Relaxed structures: Sb4SeTe5

Biaxial strain was applied to Sb4SeTe5 in the (100) plane. Positive strain is tensile. Indices refer to the conventional cell of the ordered crystal (P1). The atoms and the rest of the lattice relaxed, so that the only stress is the imposed one.

Sb4SeTe5 (P1), +1% biaxial strain in the (100) plane, relaxed in r2SCAN+D3(BJ) (VASP):
10
Lattice="-0.0057 0.897 4.1233 -7.4084 0.005 0.0091 1.2468 -10.5471 0.07" pbc="T T T"
Sb -4.959 -1.873 0.409
Te -2.513 -3.618 0.783
Te 0.02 -6.448 1.349
Sb -4.869 -8.164 1.726
Te -2.449 -10.075 2.132
Sb -1.243 -1.535 2.491
Te -6.169 -3.143 2.842
Se -3.667 -6.256 3.466
Sb -1.28 -7.618 3.761
Te -6.169 -9.591 4.19

Sb4SeTe5 (P1), +1% biaxial strain in the (100) plane, relaxed in PBE+D3(BJ) (VASP) (doubtful: it relaxed to a cell whose proportions differ from the given one's by over 8%):
10
Lattice="-0.0103 0.8945 4.1122 -7.4005 -0.0007 0.0185 1.2373 -10.1964 -0.0016" pbc="T T T"
Sb -4.948 -1.883 0.414
Te -2.515 -3.631 0.783
Te 0.011 -6.1 1.28
Sb -4.878 -7.802 1.654
Te -2.453 -9.73 2.06
Sb -1.247 -1.514 2.478
Te -6.154 -3.161 2.841
Se -3.684 -5.885 3.39
Sb -1.285 -7.313 3.694
Te 1.218 -9.241 4.096

Sb4SeTe5 (P1), +2% biaxial strain in the (100) plane, relaxed in r2SCAN+D3(BJ) (VASP):
10
Lattice="-0.0099 0.9061 4.1045 -7.4817 0.0048 0.0166 1.2592 -10.6514 0.0701" pbc="T T T"
Sb -5.023 -1.87 0.417
Te -2.553 -3.616 0.79
Te 0.028 -6.547 1.336
Sb -4.899 -8.269 1.723
Te -2.482 -10.176 2.127
Sb -1.267 -1.532 2.487
Te -6.259 -3.136 2.843
Se -3.683 -6.358 3.445
Sb -1.283 -7.706 3.741
Te -6.229 -9.688 4.176

Sb4SeTe5 (P1), +2% biaxial strain in the (100) plane, relaxed in PBE+D3(BJ) (VASP) (doubtful: it relaxed to a cell whose proportions differ from the given one's by over 8%):
10
Lattice="-0.0193 0.9028 4.0884 -7.4737 -0.0008 0.0347 1.2495 -10.2973 -0.0028" pbc="T T T"
Sb -5.008 -1.891 0.426
Te -2.554 -3.633 0.789
Te 0.02 -6.189 1.27
Sb -4.916 -7.894 1.654
Te -2.486 -9.828 2.056
Sb -1.274 -1.511 2.469
Te -6.246 -3.162 2.843
Se -3.708 -5.98 3.373
Sb -1.292 -7.399 3.676
Te -6.25 -9.336 4.105

Sb4SeTe5 (P1), +3% biaxial strain in the (100) plane, relaxed in r2SCAN+D3(BJ) (VASP):
10
Lattice="-0.0146 0.9172 4.0879 -7.555 0.0048 0.0251 1.2715 -10.7558 0.065" pbc="T T T"
Sb -5.095 -1.846 0.421
Te -2.591 -3.616 0.799
Te 0.026 -6.637 1.318
Sb -4.92 -8.396 1.721
Te -2.519 -10.274 2.12
Sb -1.284 -1.559 2.491
Te -6.349 -3.125 2.848
Se -3.695 -6.46 3.421
Sb -1.295 -7.764 3.712
Te -6.281 -9.785 4.161

Sb4SeTe5 (P1), +3% biaxial strain in the (100) plane, relaxed in PBE+D3(BJ) (VASP) (doubtful: it relaxed to a cell whose proportions differ from the given one's by over 8%):
10
Lattice="-0.0258 0.9114 4.0674 -7.547 -0.0009 0.047 1.2618 -10.3982 -0.004" pbc="T T T"
Sb -5.07 -1.894 0.435
Te -2.594 -3.63 0.796
Te 0.029 -6.283 1.259
Sb -4.951 -7.99 1.652
Te -2.518 -9.926 2.052
Sb -1.301 -1.505 2.462
Te -6.337 -3.158 2.844
Se -3.728 -6.08 3.355
Sb -1.296 -7.485 3.657
Te -6.314 -9.43 4.093

Sb4SeTe5 (P1), +3% biaxial strain in the (100) plane, other dimensions held, relaxed in r2SCAN+D3(BJ) (VASP):
10
Lattice="-0.0003 0.9155 4.1437 -7.5552 0.0052 -0.0005 1.2713 -10.7559 0.0719" pbc="T T T"
Sb -5.087 -1.833 0.403
Te -2.57 -3.6 0.792
Te 0.015 -6.654 1.346
Sb -4.924 -8.412 1.729
Te -2.514 -10.275 2.139
Sb -1.263 -1.562 2.515
Te -6.326 -3.111 2.853
Se -3.695 -6.475 3.475
Sb -1.301 -7.763 3.762
Te -6.262 -9.786 4.204

Sb4SeTe5 (P1), +3% biaxial strain in the (100) plane, other dimensions held, relaxed in PBE+D3(BJ) (VASP) (doubtful: it relaxed to a cell whose proportions differ from the given one's by over 8%):
10
Lattice="0.0016 0.9123 4.1364 -7.547 -0.0007 -0.0027 1.2618 -10.3983 0.0018" pbc="T T T"
Sb -5.06 -1.884 0.407
Te -2.573 -3.606 0.789
Te 0.028 -6.304 1.28
Sb -4.95 -8.004 1.645
Te -2.504 -9.927 2.065
Sb -1.275 -1.495 2.495
Te -6.308 -3.138 2.846
Se -3.717 -6.102 3.394
Sb -1.286 -7.489 3.704
Te -6.284 -9.428 4.122
